Relaxed structures: NaSbS2

In NaSbS2, every Sb atom was replaced by P or Bi. Each began in the structure of NaSbS2, and the atoms and the lattice relaxed within its symmetry.

NaSbS2 (R3m), relaxed in PBEsol (VASP):
{"group": "R3m", "cell": {"a": 3.897, "c": 20.765}, "sites": [["Na", "3a", 0, 0, 0.0002], ["S", "3a", 0, 0, 0.5791], ["S", "3a", 0, 0, 0.7602], ["Sb", "3a", 0, 0, 0.1697]]}

NaSbS2 (R3m), relaxed in r2SCAN (VASP):
{"group": "R3m", "cell": {"a": 3.922, "c": 20.845}, "sites": [["Na", "3a", 0, 0, 0.9997], ["S", "3a", 0, 0, 0.2399], ["S", "3a", 0, 0, 0.4208], ["Sb", "3a", 0, 0, 0.8304]]}

NaPS2 (R3m), unstable to distortion according to a learned potential, relaxed in PBEsol (VASP):
{"group": "R3m", "cell": {"a": 3.564, "c": 19.973}, "sites": [["Na", "3a", 0, 0, 0.0016], ["P", "3a", 0, 0, 0.1692], ["S", "3a", 0, 0, 0.5699], ["S", "3a", 0, 0, 0.7685]]}

NaPS2 (R3m), unstable to distortion according to a learned potential, relaxed in r2SCAN (VASP):
{"group": "R3m", "cell": {"a": 3.594, "c": 20.029}, "sites": [["Na", "3a", 0, 0, 0.0015], ["P", "3a", 0, 0, 0.1693], ["S", "3a", 0, 0, 0.5708], ["S", "3a", 0, 0, 0.7676]]}
